Crystal record: KNaAl2Ge2 (P4mm)

The starting structure is that of NaAlGe (P4/nmm), with half of the Na replaced by K in one ordered arrangement.

GPAW relaxed the cell in PBEsol, with GPAW's PBE PAW data sets, plane waves to 500 eV, Gaussian smearing of 0.02 eV. A copy was also relaxed with the machine-learned potential PET-OMAD-S.

Computing times, on virtual CPUs of a shared Intel Xeon server
Method | k-points | One run
PBEsol (GPAW) | 6×6×3 | 25 s on 2 CPUs
r2SCAN (GPAW) | 6×6×3 | 56 s on 2 CPUs
HSE06 (VASP) | 3×3×2 | not given
PET-OMAD-S | n/a | under 1 s on 1 CPU
One run is the wall time to compute the 6-atom cell from scratch, at fixed geometry with those k-points, plus any analysis of its bands, orbitals and charges, which differs between methods.

Property | PBEsol | PET-OMAD-S
Formation energy (eV/atom) | −0.189 | −0.198
Volume per atom (Å³) | 23.48 | 23.46
Bulk modulus (GPa) | 28 | 24
Shear modulus (GPa) | 10 | 16
Highest TO phonon at Γ (cm⁻¹) | 321 | 315

It has no band gap in PBEsol. Local-orbital rev-vdW-DF2 in the program CP2K has no result, as it failed a test of convergence.

At 0 K, PBEsol finds no imaginary vibration at the zone centre.

The crystal is tetragonal (P4mm). Its primitive cell in JSON:
{"lattice_angstrom": [[4.2164, 0.0, 0.0], [0.0, 4.2164, 0.0], [0.0, 0.0, 7.9229]], "species": ["Na", "Al", "Al", "K", "Ge", "Ge"], "fractional": [[0.0, 0.0, 0.331], [0.0, 0.5, 0.0065], [0.5, 0.0, 0.0065], [0.5, 0.5, 0.6397], [0.5, 0.5, 0.2051], [0.0, 0.0, 0.8112]]}